Relaxed structures: Cu2HgSiTe4

In Cu2HgSiTe4, one Cu atom in 8 was replaced by Ga, In or Sn. All runs used one cell of 32 atoms, in which the atoms and the lattice relaxed.

Ga substituting for Cu in Cu2HgSiTe4 (I-42m), 1 in 8, relaxed in r2SCAN:
{"group": "I-4", "cell": {"a": 8.843, "c": 23.568}, "sites": [["Cu", "2a", 0, 0, 0], ["Cu", "2b", 0, 0, 0.5], ["Cu", "2c", 0, 0.5, 0.25], ["Cu", "4e", 0, 0, 0.253], ["Cu", "4f", 0, 0.5, 0.5018], ["Ga", "2d", 0, 0.5, 0.75], ["Hg", "8g", 0.2361, 0.7501, 0.379], ["Si", "8g", 0.246, 0.2535, 0.3767], ["Te", "8g", 0.0192, 0.2336, 0.8125], ["Te", "8g", 0.0215, 0.7479, 0.055], ["Te", "8g", 0.0242, 0.7508, 0.5571], ["Te", "8g", 0.0244, 0.2519, 0.3068]]}

Ga substituting for Cu in Cu2HgSiTe4 (I-42m), 1 in 8, relaxed in PBEsol:
{"group": "I-4", "cell": {"a": 8.75, "c": 23.449}, "sites": [["Cu", "2a", 0, 0, 0], ["Cu", "2b", 0, 0, 0.5], ["Cu", "2c", 0, 0.5, 0.25], ["Cu", "4e", 0, 0, 0.2535], ["Cu", "4f", 0, 0.5, 0.5016], ["Ga", "2d", 0, 0.5, 0.75], ["Hg", "8g", 0.2386, 0.7508, 0.3783], ["Si", "8g", 0.2454, 0.2536, 0.377], ["Te", "8g", 0.0178, 0.2324, 0.8119], ["Te", "8g", 0.0187, 0.7482, 0.0545], ["Te", "8g", 0.0218, 0.2523, 0.3065], ["Te", "8g", 0.0218, 0.7507, 0.5563]]}

Ga substituting for Cu in Cu2HgSiTe4 (I-42m), 1 in 8, relaxed in r2SCAN+rVV10:
{"group": "I-4", "cell": {"a": 8.8, "c": 23.386}, "sites": [["Cu", "2a", 0, 0, 0], ["Cu", "2b", 0, 0, 0.5], ["Cu", "2c", 0, 0.5, 0.25], ["Cu", "4e", 0, 0, 0.2532], ["Cu", "4f", 0, 0.5, 0.5016], ["Ga", "2d", 0, 0.5, 0.75], ["Hg", "8g", 0.2362, 0.7505, 0.379], ["Si", "8g", 0.2462, 0.2533, 0.3766], ["Te", "8g", 0.0181, 0.2337, 0.8123], ["Te", "8g", 0.0209, 0.7482, 0.055], ["Te", "8g", 0.0238, 0.7506, 0.5568], ["Te", "8g", 0.024, 0.2521, 0.3067]]}

In substituting for Cu in Cu2HgSiTe4 (I-42m), 1 in 8, relaxed in r2SCAN:
{"group": "I-4", "cell": {"a": 8.93, "c": 23.364}, "sites": [["Cu", "2a", 0, 0, 0], ["Cu", "2b", 0, 0, 0.5], ["Cu", "2c", 0, 0.5, 0.25], ["Cu", "4e", 0, 0, 0.2538], ["Cu", "4f", 0, 0.5, 0.5013], ["Hg", "8g", 0.2261, 0.7494, 0.3826], ["In", "2d", 0, 0.5, 0.75], ["Si", "8g", 0.2455, 0.2516, 0.3768], ["Te", "8g", 0.015, 0.2275, 0.8153], ["Te", "8g", 0.0242, 0.7484, 0.0549], ["Te", "8g", 0.0244, 0.7505, 0.5566], ["Te", "8g", 0.0257, 0.252, 0.3064]]}

In substituting for Cu in Cu2HgSiTe4 (I-42m), 1 in 8, relaxed in PBEsol:
{"group": "I-4", "cell": {"a": 8.804, "c": 23.405}, "sites": [["Cu", "2a", 0, 0, 0], ["Cu", "2b", 0, 0, 0.5], ["Cu", "2c", 0, 0.5, 0.25], ["Cu", "4e", 0, 0, 0.2548], ["Cu", "4f", 0, 0.5, 0.5022], ["Hg", "8g", 0.2331, 0.7497, 0.3802], ["In", "2d", 0, 0.5, 0.75], ["Si", "8g", 0.2439, 0.2535, 0.3775], ["Te", "8g", 0.0153, 0.2236, 0.8151], ["Te", "8g", 0.0198, 0.7476, 0.0538], ["Te", "8g", 0.0216, 0.7511, 0.5563], ["Te", "8g", 0.0219, 0.2528, 0.3065]]}

In substituting for Cu in Cu2HgSiTe4 (I-42m), 1 in 8, relaxed in r2SCAN+rVV10:
{"group": "I-4", "cell": {"a": 8.892, "c": 23.127}, "sites": [["Cu", "2a", 0, 0, 0], ["Cu", "2b", 0, 0, 0.5], ["Cu", "2c", 0, 0.5, 0.25], ["Cu", "4e", 0, 0, 0.2538], ["Cu", "4f", 0, 0.5, 0.5013], ["Hg", "8g", 0.2253, 0.7493, 0.3826], ["In", "2d", 0, 0.5, 0.75], ["Si", "8g", 0.246, 0.2512, 0.3767], ["Te", "8g", 0.0132, 0.2274, 0.8154], ["Te", "8g", 0.0237, 0.7504, 0.5564], ["Te", "8g", 0.0241, 0.7485, 0.0548], ["Te", "8g", 0.0256, 0.252, 0.3061]]}

Sn substituting for Cu in Cu2HgSiTe4 (I-42m), 1 in 8, relaxed in r2SCAN:
{"group": "I-4", "cell": {"a": 8.904, "c": 23.701}, "sites": [["Cu", "2a", 0, 0, 0], ["Cu", "2b", 0, 0, 0.5], ["Cu", "2c", 0, 0.5, 0.25], ["Cu", "4e", 0, 0, 0.2545], ["Cu", "4f", 0, 0.5, 0.5052], ["Hg", "8g", 0.231, 0.7474, 0.3814], ["Si", "8g", 0.2426, 0.7431, 0.1217], ["Sn", "2d", 0, 0.5, 0.75], ["Te", "8g", 0.0199, 0.2156, 0.8196], ["Te", "8g", 0.0219, 0.744, 0.0524], ["Te", "8g", 0.0245, 0.2526, 0.3072], ["Te", "8g", 0.0249, 0.7531, 0.5578]]}

Sn substituting for Cu in Cu2HgSiTe4 (I-42m), 1 in 8, relaxed in PBEsol:
{"group": "I-4", "cell": {"a": 8.802, "c": 23.584}, "sites": [["Cu", "2a", 0, 0, 0], ["Cu", "2b", 0, 0, 0.5], ["Cu", "2c", 0, 0.5, 0.25], ["Cu", "4e", 0, 0, 0.2551], ["Cu", "4f", 0, 0.5, 0.5053], ["Hg", "8g", 0.2333, 0.7473, 0.3804], ["Si", "8g", 0.2425, 0.2572, 0.3786], ["Sn", "2d", 0, 0.5, 0.75], ["Te", "8g", 0.0184, 0.2139, 0.8192], ["Te", "8g", 0.0195, 0.7443, 0.0517], ["Te", "8g", 0.022, 0.7533, 0.5572], ["Te", "8g", 0.0221, 0.253, 0.3068]]}

Sn substituting for Cu in Cu2HgSiTe4 (I-42m), 1 in 8, relaxed in r2SCAN+rVV10:
{"group": "I-4", "cell": {"a": 8.859, "c": 23.507}, "sites": [["Cu", "2a", 0, 0, 0], ["Cu", "2b", 0, 0, 0.5], ["Cu", "2c", 0, 0.5, 0.25], ["Cu", "4e", 0, 0, 0.2548], ["Cu", "4f", 0, 0.5, 0.5055], ["Hg", "8g", 0.2305, 0.747, 0.3814], ["Si", "8g", 0.2426, 0.7433, 0.1218], ["Sn", "2d", 0, 0.5, 0.75], ["Te", "8g", 0.0186, 0.2151, 0.8196], ["Te", "8g", 0.0215, 0.7439, 0.052], ["Te", "8g", 0.0242, 0.7532, 0.5578], ["Te", "8g", 0.0243, 0.2527, 0.3069]]}
